Relaxed structures: YbOs2

One point defect at a time was put into YbOs2: Os vacancy (6-fold site); Os vacancy (12-fold site). The perfect cell has 36 atoms. Its lattice was held, and the atoms relaxed.

YbOs2 (P63/mmc), relaxed in r2SCAN:
{"group": "P6_3/mmc", "cell": {"a": 5.271, "c": 8.69}, "sites": [["Os", "2a", 0, 0, 0], ["Os", "6h", 0.1726, 0.3452, 0.75], ["Yb", "4f", "1/3", "2/3", 0.0664]]}

YbOs2 (P63/mmc), relaxed in PBEsol:
{"group": "P6_3/mmc", "cell": {"a": 5.246, "c": 8.619}, "sites": [["Os", "2a", 0, 0, 0], ["Os", "6h", 0.1724, 0.3448, 0.75], ["Yb", "4f", "1/3", "2/3", 0.0661]]}

A neutral Os vacancy (6-fold site) in YbOs2 (P63/mmc), 36-atom cell, relaxed in r2SCAN:
{"group": "P-31m", "cell": {"a": 9.129, "c": 8.69}, "sites": [["Os", "1b", 0, 0, 0.5], ["Os", "2c", "1/3", "2/3", 0], ["Os", "2d", "1/3", "2/3", 0.5], ["Os", "6k", 0, 0.169, 0.7469], ["Os", "12l", 0.1605, 0.494, 0.751], ["Yb", "6k", 0, 0.3306, 0.0666], ["Yb", "6k", 0, 0.333, 0.4348]]}

A neutral Os vacancy (6-fold site) in YbOs2 (P63/mmc), 36-atom cell, relaxed in PBEsol:
{"group": "P-31m", "cell": {"a": 9.087, "c": 8.619}, "sites": [["Os", "1b", 0, 0, 0.5], ["Os", "2c", "1/3", "2/3", 0], ["Os", "2d", "1/3", "2/3", 0.5], ["Os", "6k", 0, 0.1688, 0.7476], ["Os", "12l", 0.1608, 0.4942, 0.7509], ["Yb", "6k", 0, 0.331, 0.0664], ["Yb", "6k", 0, 0.3328, 0.4351]]}

A neutral Os vacancy (12-fold site) in YbOs2 (P63/mmc), 36-atom cell, relaxed in r2SCAN:
{"group": "Amm2", "cell": {"a": 8.69, "b": 15.812, "c": 9.129}, "sites": [["Os", "2b", 0.5, 0, 0.4977], ["Os", "4c", 0.2454, 0, 0.3462], ["Os", "4d", 0, 0.0762, 0.909], ["Os", "4d", 0, 0.0842, 0.4143], ["Os", "4d", 0, 0.1682, 0.6604], ["Os", "4d", 0, 0.2461, 0.4184], ["Os", "4e", 0.5, 0.0789, 0.7472], ["Os", "4e", 0.5, 0.0871, 0.2469], ["Os", "4e", 0.5, 0.1661, 0.002], ["Os", "4e", 0.5, 0.2462, 0.2467], ["Os", "8f", 0.2493, 0.1675, 0.8366], ["Yb", "4c", 0.186, 0, 0.6666], ["Yb", "4c", 0.3137, 0, 0.0041], ["Yb", "8f", 0.1826, 0.1645, 0.166], ["Yb", "8f", 0.3162, 0.1676, 0.5018]]}

A neutral Os vacancy (12-fold site) in YbOs2 (P63/mmc), 36-atom cell, relaxed in PBEsol:
{"group": "Amm2", "cell": {"a": 8.619, "b": 15.739, "c": 9.087}, "sites": [["Os", "2b", 0.5, 0, 0.4996], ["Os", "4c", 0.2462, 0, 0.3451], ["Os", "4d", 0, 0.0766, 0.9111], ["Os", "4d", 0, 0.0843, 0.4142], ["Os", "4d", 0, 0.1671, 0.66], ["Os", "4d", 0, 0.2467, 0.4176], ["Os", "4e", 0.5, 0.0795, 0.7474], ["Os", "4e", 0.5, 0.0866, 0.2471], ["Os", "4e", 0.5, 0.166, 0.0031], ["Os", "4e", 0.5, 0.2467, 0.247], ["Os", "8f", 0.2493, 0.1674, 0.836], ["Yb", "4c", 0.186, 0, 0.6667], ["Yb", "4c", 0.3135, 0, 0.0037], ["Yb", "8f", 0.183, 0.165, 0.1661], ["Yb", "8f", 0.3159, 0.1675, 0.5012]]}
